Ti2WNi (P4/mmm)

Ti2WNi was derived from Ti2WAl (P4/mmm) by replacing Al by Ni.

How was it computed?
We optimised the atoms and lattice with plane-wave r2SCAN in our DFT code, keeping the symmetry. For comparison we relaxed it with the hybrid HSE06 (our DFT code).

Computing times, on virtual CPUs of a shared AMD EPYC server
Method | k-points | One run
r2SCAN (our DFT code) | 12×12×7 | 30 s on 1 CPU
r2SCAN+rVV10 (our DFT code) | 12×12×7 | 14 s on 1 CPU
r2SCAN-L (VASP) | 12×12×7 | not given
HSE06 (our DFT code) | 10×10×6 | 28 s on 4 CPUs
One run is the wall time to compute the 4-atom cell from scratch, at fixed geometry with those k-points, plus any analysis of its bands, orbitals and charges, which differs between methods.

The properties listed below are for a state with no moment on Ni. The plasma energy is the unscreened one, from the bands' slopes on the Fermi surface, which was sampled on a fine grid of its own, and not on the k-mesh. It is not the plasmon's energy, which is shifted by transitions between bands. Among metals that have been measured, Drude fits to optical data mostly come within 10% of such values for simple and noble metals. They are up to about 40% lower for transition metals and their compounds, and lower still for strongly correlated ones. The mean over directions is a root mean square. Spin-orbit coupling can matter with W: in tests on metals with 5d elements, it lowered the plasma energy by 5% typically and 17% at most. The resistivity is only the part that phonons cause in a perfect, ordered crystal, by the Boltzmann equation with harmonic phonons and no thermal expansion. In tests, half of 74 compounds measured 1.1 to 2 times r2SCAN's value, or 1.2 to 2.1 times PBEsol's, in part from their defects. A quarter measured more, carbides often several times as much, and a few about a third less than was computed. Spin-orbit coupling is left out, and can matter with W: in tests with Ta, W, Re, Ir and Pt, leaving it out put the resistivity 4 to 36% low. The mean over directions is the inverse of the mean conductivity, and is near a polycrystal's value. HSE06 tends to make a metal's bands too wide and its moments too large, so a GGA is often nearer to measurement.

Where are the atoms?
The crystal is tetragonal (P4/mmm). Its primitive cell in JSON:
{"lattice_angstrom": [[3.115, 0.0, 0.0], [0.0, 3.115, 0.0], [0.0, 0.0, 6.0557]], "species": ["Ni", "Ti", "Ti", "W"], "fractional": [[0.5, 0.5, 0.5], [0.0, 0.0, 0.2548], [0.0, 0.0, 0.7452], [0.5, 0.5, 0.0]]}

What does the calculation predict?
Formation energy (eV/atom): r2SCAN gives −0.191, HSE06 gives −0.154
Volume per atom (Å³): r2SCAN gives 14.69, HSE06 gives 14.68
Resistivity from phonons at 300 K (mean over directions), in μΩ cm: r2SCAN gives 24.8
Drude plasma energy (mean over directions), in eV: r2SCAN gives 4.89

It has no band gap in r2SCAN, and the states at the Fermi level are mainly Ti d and W d. It has none in HSE06 either.

What is known of its stability?
At 0 K, r2SCAN finds no imaginary vibration in a supercell of 128 atoms.